CuV3O7 (R-3)

The starting structure is that of ZnMn3O7 (R-3), with Mn replaced by V, and Zn replaced by Cu.

VASP relaxed the atoms and the lattice in PBE+U, with PBE PAW potentials (O, V_pv, Cu), a 520 eV cutoff, Gaussian smearing of 0.05 eV, U = 3.25 eV on V d and 4×4×4 k-points along the computed cell's own vectors. r2SCAN was run once at that geometry, with no U, from the same starting spins. The spins are collinear and spin–orbit coupling is left out, so no moment has an orbital part. An atom's moment is the part within a sphere round it, so the atoms' moments needn't add up to the cell's. In a test, such moments on V to Ni lay typically 0.2 to 0.4 μB from measured ordered moments. In a test, a search of spin orders like the one below ended with antiparallel spins for three in four known antiferromagnets, and with parallel ones for seven in eight ferromagnets.

Computing times, on virtual CPUs of a shared Intel Xeon server
Method | k-points | Work | Runs | Total CPU time
PBE+U (VASP) | 4×4×4 | 1 cell of 22 atoms, relaxed | 5 | 5.3 h
r2SCAN (VASP) | 4×4×4 | 1 cell of 22 atoms, fixed geometry | 1 | 58 min
A total includes any relaxation, mostly from another method's geometry, and further runs for band edges, spin states, other properties or references, whose cells and meshes can differ.

In a metal, r2SCAN tends to overstate moments. The PBE+U formation energy is against the pure elements, each relaxed by the same method but with no U on V. It includes the fitted corrections of Wang et al. (2021) that the Materials Project uses: −0.687 eV for each O and −1.700 eV for each V. In a test on known compounds, such values lay typically 0.05 eV per atom from measured enthalpies, and over 0.18 in one case of ten. It doesn't show whether the crystal is stable against other compounds.

The crystal is trigonal, R-3 (No. 148, hexagonal axes), with a = 7.783 Å, c = 14.736 Å. These and the sites are of the conventional cell, and the computed one has 22 atoms.

Element | Site | Position | Spin moment in PBE+U (μB) | Spin moment in r2SCAN (μB)
O | 18f | 0.0919, 0.6175, 0.0667 | −0.05 | −0.04
O | 18f | 0.2493, 0.0449, 0.0719 | −0.10 | −0.09
O | 6c | 0, 0, 0.2682 | −0.07 | −0.05
V | 18f | 0.1368, 0.4156, 0.0090 | 0.94 | 0.86
Cu | 6c | 0, 0, 0.1356 | −0.37 | −0.27

Net spin moment of the 22-atom cell: PBE+U gives 4.00 μB, r2SCAN gives 4.00 μB
Formation energy: PBE+U gives −2.092 eV/atom
Volume: PBE+U gives 11.71 Å³ per atom

In PBE+U the state given has antiparallel spins that don't cancel, and no gap or one of under 0.1 eV. Its spins started with sizes of 3 μB on V and 1 μB on Cu. The crystal was first relaxed from a start with parallel spins, and two other patterns of signs were then tried at that geometry. The first state is the one given. The nearest other had antiparallel spins that cancel, and lay 19 meV per atom of Cu or V above it. An order that wasn't tried may lie lower. The relaxation kept the symmetry of the atoms and their starting spins. Any distortions of under 0.02 Å were then averaged out.